Relaxed structures from a DFT study of Na on Al's site in AlAs (F-43m)

They can include metastable forms and reference structures, such as a clean host or a free molecule. Learned potentials proposed many of the starting structures, and made any amorphous part.

A periodic cell (Al26As27Na, charge -2), relaxed in DD-RSH-CAM:
54
Lattice="-8.5181 0 8.5181 0 8.5181 8.5181 -8.5181 8.5181 0" pbc="T T T"
As -7.102 7.105 4.241
As -9.945 9.945 4.247
As -4.261 4.276 4.258
Al -5.688 5.696 5.685
Al -8.521 8.519 5.663
Al -11.353 11.363 5.682
As -7.095 4.254 7.095
As -9.939 7.1 7.096
As -4.245 7.103 7.101
As -12.788 9.946 7.089
As -7.101 9.94 7.1
As -9.938 12.799 7.097
Al -8.517 5.667 8.517
Al -11.371 8.52 8.514
Al -5.665 8.519 8.521
Al -8.518 11.375 8.517
Na -8.514 17.009 8.533
Al -14.205 11.35 8.558
Al -11.357 14.199 8.567
As -9.939 4.256 9.94
As -12.792 7.105 9.933
As -7.096 7.099 9.941
As -9.935 9.94 9.935
As -4.249 9.944 9.945
As -12.78 12.769 9.928
As -7.099 12.801 9.936
As -15.542 10.028 10.012
As -10.032 15.536 10.028
Al -11.35 5.696 11.349
Al -14.208 8.57 11.344
Al -16.995 11.35 11.35
Al -8.514 8.52 11.372
Al -11.365 11.356 11.368
Al -5.685 11.363 11.35
Al -14.191 14.178 11.364
Al -8.57 14.201 11.354
Al -11.36 16.991 11.359
As -9.934 7.103 12.792
As -12.774 9.922 12.78
As -7.09 9.945 12.788
As -15.627 12.77 12.776
As -9.925 12.767 12.783
As -12.777 15.618 12.779
Al -11.34 8.567 14.214
Al -8.559 11.345 14.209
Al -14.185 11.357 14.189
Al -16.985 14.202 14.201
Al -11.361 14.177 14.192
Al -14.196 16.991 14.196
As -15.53 15.543 15.529
As -10.004 10.018 15.551
As -12.77 12.768 15.629
Al -11.345 11.346 16.996
Al -14.199 14.202 16.984

A periodic cell (Al26As27Na, charge -1, net moment 1 μB), relaxed in DD-RSH-CAM:
54
Lattice="-8.5181 0 8.5181 0 8.5181 8.5181 -8.5181 8.5181 0" pbc="T T T"
Al -5.676 2.864 2.834
Al -2.871 0.083 2.871
Al -8.479 5.631 2.907
As -4.242 4.293 4.242
As -7.077 7.131 4.249
As -9.912 9.986 4.253
Al -5.674 0.013 5.676
Al -2.833 2.865 5.675
Al -11.341 5.677 5.679
Al -5.677 5.691 5.676
Al -8.513 8.532 5.668
As -7.091 4.266 7.093
As -9.925 7.115 7.094
As -4.251 7.13 7.075
As -12.769 9.961 7.092
As -7.089 9.962 7.089
As -9.916 12.811 7.08
Al -2.902 5.636 8.478
Al -14.165 5.696 8.468
Al -8.514 5.675 8.517
Al -11.358 8.527 8.513
Al -5.667 8.532 8.513
Al -14.233 11.327 8.541
Al -8.513 11.378 8.513
Na -8.634 16.78 8.642
As -9.934 4.261 9.934
As -12.785 7.123 9.932
As -7.09 7.115 9.927
As -15.605 9.963 9.947
As -9.927 9.953 9.93
As -4.254 9.986 9.913
As -12.799 12.752 9.925
As -7.081 12.81 9.916
As -10.224 15.34 10.228
Al -11.335 5.714 11.335
Al -5.674 5.68 11.344
Al -14.205 8.595 11.324
Al -16.971 11.362 11.317
Al -8.51 8.526 11.361
Al -11.356 11.359 11.362
As -9.933 7.123 12.785
As -12.768 9.935 12.772
As -7.091 9.96 12.771
As -9.92 12.749 12.806
As -15.61 12.78 12.755
As -12.767 15.626 12.771
Al -8.466 5.696 14.164
Al -11.321 8.595 14.209
Al -8.541 11.322 14.24
Al -14.172 11.376 14.176
As -15.51 15.541 15.51
As -9.942 9.957 15.609
As -12.752 12.778 15.615
Al -11.313 11.357 16.972

A periodic cell (Al26As27Na, charge +2), relaxed in DD-RSH-CAM:
54
Lattice="-8.5181 0 8.5181 0 8.5181 8.5181 -8.5181 8.5181 0" pbc="T T T"
Al -5.729 5.714 0.138
Al -5.897 8.504 2.687
Al -5.476 2.834 2.801
Al -11.292 8.565 2.926
Al -8.394 5.469 3.096
As -4.157 4.276 4.278
As -7.057 7.052 4.349
As -9.857 9.957 4.295
Al -8.064 2.881 5.681
Al -5.491 5.741 5.718
Al -0.035 5.686 5.665
Al -8.495 8.496 5.717
Al -14.114 8.607 5.727
Al -11.281 11.376 5.71
Al -5.765 11.37 5.659
Al -11.424 5.709 5.811
As -9.929 7.11 7.129
As -4.071 7.202 7.146
As -7.087 9.934 7.13
As -12.713 9.989 7.142
As -6.919 4.369 7.168
As -9.893 12.797 7.159
Na -0.867 8.438 8.261
Al -11.351 3.045 8.436
Al -8.475 5.717 8.52
Al -11.356 8.508 8.547
Al -5.607 8.551 8.51
Al -14.272 11.236 8.594
Al -8.504 11.336 8.555
Al -11.402 14.087 8.592
As -15.853 9.765 9.695
As -4.067 9.933 9.845
As -9.887 4.302 9.924
As -7.049 7.15 9.917
As -12.781 7.124 9.983
As -9.947 9.947 9.963
As -12.889 12.715 9.961
As -7.073 12.702 10.02
As -10.145 15.157 10.415
Al -8.485 2.766 11.25
Al -8.486 8.537 11.332
Al -11.488 11.264 11.332
Al -11.314 5.706 11.351
Al -5.731 5.678 11.358
As -13.026 9.913 12.649
As -6.934 9.912 12.677
As -15.68 12.768 12.727
As -9.91 7.156 12.762
As -12.777 15.574 12.782
As -10.166 12.491 13.069
Al -11.455 8.618 13.962
As -10.219 10.597 14.924
As -15.473 15.542 15.513
As -12.945 12.847 15.633

A periodic cell (Al26As27Na), relaxed in HSE06:
54
Lattice="-8.5181 0 8.5181 0 8.5181 8.5181 -8.5181 8.5181 0" pbc="T T T"
Al -5.689 2.925 2.828
Al -2.911 0.159 2.908
Al -8.518 5.658 2.957
As -4.259 4.324 4.259
As -7.095 7.149 4.269
As -9.924 10.012 4.288
Al -5.608 0.159 5.609
Al -2.828 2.927 5.69
Al -11.332 5.674 5.704
Al -5.696 5.711 5.694
Al -8.527 8.545 5.689
As -7.098 4.262 7.097
As -9.928 7.119 7.109
As -4.271 7.15 7.091
As -12.747 10.012 7.114
As -7.108 9.981 7.105
As -9.919 12.878 7.115
Al -14.081 5.66 8.521
Al -8.518 5.666 8.518
Al -2.953 5.665 8.516
Al -11.346 8.545 8.511
Al -5.691 8.545 8.524
Al -8.519 11.41 8.517
Na -8.512 16.422 8.523
Al -14.276 11.311 8.557
As -9.939 4.261 9.939
As -12.766 7.149 9.943
As -7.109 7.119 9.927
As -15.675 9.86 9.879
As -9.929 9.981 9.93
As -4.29 10.011 9.92
As -12.832 12.733 9.942
As -7.117 12.873 9.921
As -10.294 15.387 10.298
Al -11.34 5.711 11.341
Al -5.703 5.678 11.333
Al -8.51 8.545 11.346
Al -14.224 8.601 11.33
Al -16.996 11.31 11.278
Al -11.368 11.363 11.372
As -7.114 10.011 12.747
As -15.612 12.732 12.72
As -9.943 7.15 12.767
As -12.776 9.939 12.778
As -9.937 12.729 12.836
As -12.776 15.595 12.778
Al -8.516 5.663 14.08
Al -11.327 8.604 14.227
Al -14.183 11.363 14.185
Al -8.56 11.304 14.281
As -15.256 15.387 15.259
As -12.719 12.73 15.616
As -9.872 9.851 15.682
Al -11.273 11.305 16.995

A periodic cell (Al26As27Na, charge +1, net moment 1 μB), relaxed in r2SCAN with forces of up to 0.13 eV/Å left:
54
Lattice="-8.5181 0 8.5181 0 8.5181 8.5181 -8.5181 8.5181 0" pbc="T T T"
Al -5.772 5.723 0.09
Al -5.876 8.51 2.711
Al -5.488 2.812 2.811
Al -11.287 8.468 2.92
Al -8.392 5.524 3.012
As -4.159 4.266 4.274
As -7.064 7.051 4.349
As -9.887 9.933 4.281
Al -8.093 2.879 5.677
Al -5.502 5.732 5.715
Al -0.034 5.68 5.674
Al -14.154 8.525 5.738
Al -8.508 8.499 5.714
Al -11.302 11.342 5.71
Al -5.763 11.374 5.66
Al -11.442 5.703 5.784
As -9.941 7.097 7.121
As -4.079 7.181 7.147
As -7.084 9.925 7.129
As -12.752 9.955 7.131
As -9.905 12.769 7.137
As -6.937 4.361 7.162
Na -0.757 8.53 8.255
Al -11.374 3.032 8.441
Al -8.48 5.718 8.525
Al -11.369 8.505 8.54
Al -5.599 8.548 8.518
Al -14.241 11.268 8.596
Al -8.508 11.331 8.551
Al -11.344 14.105 8.6
As -15.803 9.842 9.764
As -9.906 4.301 9.921
As -7.044 7.141 9.927
As -4.059 9.913 9.876
As -12.809 7.112 9.958
As -9.95 9.937 9.963
As -12.85 12.745 9.957
As -7.061 12.687 10.015
As -10.017 15.246 10.293
Al -8.5 2.784 11.283
Al -11.332 5.712 11.34
Al -8.483 8.536 11.341
Al -11.471 11.28 11.337
Al -5.709 5.676 11.378
As -12.998 9.915 12.663
As -6.94 9.904 12.706
As -15.684 12.78 12.74
As -9.917 7.144 12.758
As -12.796 15.603 12.803
As -10.125 12.501 13.06
Al -11.442 8.607 13.983
As -10.233 10.587 14.946
As -12.948 12.848 15.643
As -15.588 15.576 15.564

A periodic cell (Al26As27Na), relaxed in DD-RSH-CAM:
54
Lattice="-8.5181 0 8.5181 0 8.5181 8.5181 -8.5181 8.5181 0" pbc="T T T"
Al -5.679 2.88 2.839
Al -2.89 0.102 2.889
Al -8.484 5.646 2.936
As -4.26 4.299 4.258
As -7.087 7.145 4.267
As -9.923 9.99 4.266
Al -5.628 0.102 5.629
Al -8.556 2.813 5.744
Al -2.838 2.882 5.68
Al -11.341 5.693 5.695
Al -5.688 5.704 5.686
Al -8.524 8.542 5.682
As -7.098 4.273 7.096
As -9.93 7.123 7.107
As -4.27 7.147 7.083
As -12.769 9.991 7.114
As -7.098 9.971 7.097
As -9.93 12.821 7.105
Al -11.292 2.814 8.482
Al -8.518 5.678 8.518
Al -2.931 5.655 8.479
Al -11.354 8.542 8.513
Al -5.683 8.543 8.522
Al -8.518 11.379 8.518
Na -8.513 16.57 8.523
Al -5.739 2.821 8.551
Al -14.102 5.648 8.555
As -9.94 4.273 9.939
As -7.106 7.124 9.929
As -15.641 9.916 9.913
As -9.939 9.971 9.938
As -4.268 9.99 9.922
As -12.813 12.762 9.942
As -7.106 12.82 9.931
As -12.768 7.145 9.951
As -10.236 15.356 10.24
Al -8.484 2.82 11.297
Al -11.349 5.704 11.349
Al -5.693 5.697 11.342
Al -14.216 8.6 11.338
Al -8.512 8.543 11.353
Al -11.367 11.372 11.371
As -15.612 12.761 12.738
As -9.951 7.147 12.767
As -12.776 9.947 12.778
As -7.114 9.99 12.769
As -9.939 12.757 12.82
As -12.776 15.623 12.778
Al -8.554 5.653 14.103
Al -11.333 8.604 14.22
Al -14.184 11.372 14.186
As -15.314 15.356 15.317
As -9.905 9.907 15.649
As -12.736 12.757 15.615
